Relaxed structures: Ag3In

One point defect at a time was put into Ag3In: Ag vacancy (site 1 of 3); Ag vacancy (site 3 of 3); N interstitial. The perfect cell has 32 atoms. Its lattice was held, and the atoms relaxed.

Ag3In (C2/m), relaxed in r2SCAN:
{"group": "C2/m", "cell": {"a": 5.874, "b": 5.874, "c": 8.998, "beta": 109.05}, "sites": [["Ag", "4e", 0.25, 0.25, 0], ["Ag", "4h", 0, 0.2503, 0.5], ["Ag", "4i", 0.1233, 0, 0.2471], ["In", "4i", 0.1257, 0.5, 0.2521]]}

Ag3In (C2/m), relaxed in PBEsol:
{"group": "C2/m", "cell": {"a": 5.841, "b": 5.841, "c": 8.808, "beta": 109.36}, "sites": [["Ag", "4e", 0.25, 0.25, 0], ["Ag", "4h", 0, 0.2498, 0.5], ["Ag", "4i", 0.1237, 0, 0.2471], ["In", "4i", 0.1263, 0.5, 0.2521]]}

A neutral Ag vacancy (site 1 of 3) in Ag3In (C2/m), 32-atom cell, relaxed in r2SCAN:
{"group": "P-1", "cell": {"a": 8.307, "b": 8.307, "c": 8.998, "alpha": 103.34, "beta": 103.34, "gamma": 90.0}, "sites": [["Ag", "1c", 0, 0.5, 0], ["Ag", "1d", 0.5, 0, 0], ["Ag", "1e", 0.5, 0.5, 0], ["Ag", "2i", 0.123, 0.1242, 0.4964], ["Ag", "2i", 0.1231, 0.6242, 0.4968], ["Ag", "2i", 0.1869, 0.4387, 0.753], ["Ag", "2i", 0.1886, 0.9385, 0.7539], ["Ag", "2i", 0.2479, 0.2468, 0.9995], ["Ag", "2i", 0.2479, 0.7534, 0.0002], ["Ag", "2i", 0.3101, 0.5607, 0.2459], ["Ag", "2i", 0.3108, 0.0616, 0.2449], ["Ag", "2i", 0.3733, 0.874, 0.4974], ["Ag", "2i", 0.3742, 0.3752, 0.501], ["In", "2i", 0.0601, 0.8171, 0.2448], ["In", "2i", 0.0609, 0.3044, 0.2444], ["In", "2i", 0.4362, 0.1862, 0.748], ["In", "2i", 0.4371, 0.6884, 0.7479]]}

A neutral Ag vacancy (site 1 of 3) in Ag3In (C2/m), 32-atom cell, relaxed in PBEsol:
{"group": "P-1", "cell": {"a": 8.261, "b": 8.261, "c": 8.808, "alpha": 103.56, "beta": 103.56, "gamma": 90.0}, "sites": [["Ag", "1c", 0, 0.5, 0], ["Ag", "1d", 0.5, 0, 0], ["Ag", "1e", 0.5, 0.5, 0], ["Ag", "2i", 0.1227, 0.1243, 0.497], ["Ag", "2i", 0.123, 0.6244, 0.4973], ["Ag", "2i", 0.1867, 0.4384, 0.7529], ["Ag", "2i", 0.1888, 0.9387, 0.7547], ["Ag", "2i", 0.2492, 0.2481, 0.9997], ["Ag", "2i", 0.2493, 0.752, 0.0004], ["Ag", "2i", 0.3102, 0.561, 0.2466], ["Ag", "2i", 0.311, 0.0616, 0.2447], ["Ag", "2i", 0.3728, 0.8743, 0.4972], ["Ag", "2i", 0.3737, 0.3749, 0.5002], ["In", "2i", 0.0602, 0.8179, 0.2444], ["In", "2i", 0.0607, 0.3038, 0.244], ["In", "2i", 0.436, 0.1862, 0.7473], ["In", "2i", 0.4366, 0.6876, 0.7472]]}

A neutral Ag vacancy (site 3 of 3) in Ag3In (C2/m), 32-atom cell, relaxed in r2SCAN:
31
Lattice="0 -8.307 0 8.307 0 0 -2.0767 -2.0767 8.5055" pbc="T T T"
Ag 2.079 -8.304 0.021
Ag 0.003 -6.228 0.021
Ag 4.15 -6.219 0.009
Ag 2.088 -4.157 0.009
Ag 6.222 -4.15 0.001
Ag 4.157 -2.085 0.001
Ag 8.303 -2.08 0.01
Ag 6.227 -0.004 0.01
Ag -0.005 -8.311 2.099
Ag 4.155 -8.308 2.099
In 2.146 -6.161 2.145
In 6.152 -6.153 2.143
Ag -0.001 -4.152 2.099
In 2.153 -2.155 2.143
In 6.15 -2.157 2.135
Ag 2.074 -8.304 4.232
Ag 6.231 -8.311 4.229
Ag 0.003 -6.233 4.232
Ag -0.004 -2.076 4.229
Ag 4.151 -6.231 4.253
Ag 2.076 -4.156 4.253
Ag 6.229 -4.147 4.258
Ag 4.16 -2.077 4.258
In 4.15 -4.157 6.337
In 0.004 -8.303 6.355
In 4.156 -8.3 6.374
Ag 2.076 -6.231 6.424
Ag 6.234 -6.231 6.393
In 0.007 -4.151 6.374
Ag 2.076 -2.073 6.393
Ag 6.234 -2.073 6.427

A neutral Ag vacancy (site 3 of 3) in Ag3In (C2/m), 32-atom cell, relaxed in PBEsol:
31
Lattice="0 -8.2609 0 8.2609 0 0 -2.0652 -2.0652 8.3101" pbc="T T T"
Ag 2.071 -8.258 0.019
Ag 0.003 -6.19 0.019
Ag 4.127 -6.183 0.009
Ag 2.078 -4.134 0.009
Ag 6.185 -4.128 0.002
Ag 4.133 -2.076 0.002
Ag 8.257 -2.071 0.009
Ag 6.19 -0.004 0.009
Ag -0.004 -8.264 2.049
Ag 4.133 -8.262 2.052
In 2.129 -6.132 2.096
In 6.127 -6.126 2.095
Ag -0.001 -4.128 2.052
In 2.135 -2.134 2.095
In 6.126 -2.134 2.089
Ag 2.064 -8.258 4.135
Ag 6.195 -8.265 4.135
Ag 0.003 -6.197 4.135
Ag -0.004 -2.066 4.135
Ag 4.128 -6.194 4.154
Ag 2.067 -4.132 4.154
Ag 6.193 -4.124 4.16
Ag 4.137 -2.068 4.16
In 0.003 -8.258 6.207
In 4.131 -8.255 6.226
Ag 6.198 -6.198 6.245
In 0.005 -4.13 6.226
In 4.126 -4.135 6.196
Ag 2.063 -2.063 6.245
Ag 2.064 -6.197 6.27
Ag 6.198 -2.062 6.279

A neutral N interstitial in Ag3In (C2/m), 32-atom cell, relaxed in r2SCAN:
33
Lattice="0 -8.307 0 8.307 0 0 -2.0767 -2.0767 8.5055" pbc="T T T"
Ag 4.191 -6.251 0.003
Ag 0.02 -2.084 0.024
Ag 0.019 -6.249 0.142
Ag 0.039 -8.343 2.08
Ag 4.162 -8.323 2.079
In 2.108 -6.243 2.11
In 6.253 -6.232 2.123
Ag 4.172 -4.162 2.079
Ag 0.037 -4.143 2.078
In 2.102 -2.093 2.101
In 6.259 -2.1 2.121
Ag 6.258 -8.309 4.06
Ag 2.096 -8.315 4.184
Ag 0.043 -6.236 4.233
Ag 4.161 -6.24 4.214
Ag 2.102 -4.174 4.205
Ag 6.259 -4.175 4.176
Ag 0.044 -2.098 4.224
Ag 4.166 -2.093 4.215
In 0.136 -8.317 6.329
In 4.076 -8.324 6.317
In 0.055 -4.169 6.34
In 4.15 -4.164 6.324
N 6.26 -8.324 6.362
Ag 2.109 -6.194 6.395
Ag 6.247 -6.051 6.383
Ag 6.26 -2.288 6.367
Ag 2.101 -2.139 6.372
Ag 0.039 -6.248 8.478
Ag 4.167 -6.243 8.493
Ag 2.112 -4.16 8.504
Ag 0.038 -2.09 8.478
Ag 4.166 -2.091 8.474

A neutral N interstitial in Ag3In (C2/m), 32-atom cell, relaxed in PBEsol:
33
Lattice="0 -8.2609 0 8.2609 0 0 -2.0652 -2.0652 8.3101" pbc="T T T"
Ag 4.165 -6.214 0.006
Ag 0.021 -2.074 0.019
Ag 0.021 -6.214 0.142
Ag 0.041 -8.301 2.032
Ag 4.139 -8.28 2.023
Ag 0.036 -4.118 2.038
Ag 4.148 -4.136 2.032
In 2.1 -6.204 2.07
In 6.216 -6.193 2.075
In 2.094 -2.086 2.054
In 6.223 -2.092 2.064
Ag 6.222 -8.264 3.967
Ag 2.086 -8.27 4.084
Ag 0.037 -6.207 4.135
Ag 4.143 -6.209 4.119
Ag 2.091 -4.149 4.114
Ag 6.222 -4.149 4.085
Ag 0.039 -2.081 4.128
Ag 4.147 -2.077 4.118
In 0.152 -8.272 6.185
In 4.036 -8.277 6.175
N 6.226 -8.278 6.216
Ag 2.096 -6.156 6.244
Ag 6.214 -6.039 6.234
In 0.045 -4.145 6.191
In 4.136 -4.142 6.181
Ag 6.223 -2.253 6.22
Ag 2.089 -2.131 6.226
Ag 0.034 -6.217 8.283
Ag 4.148 -6.212 8.295
Ag 2.098 -4.139 8.302
Ag 0.033 -2.074 8.283
Ag 4.148 -2.074 8.279
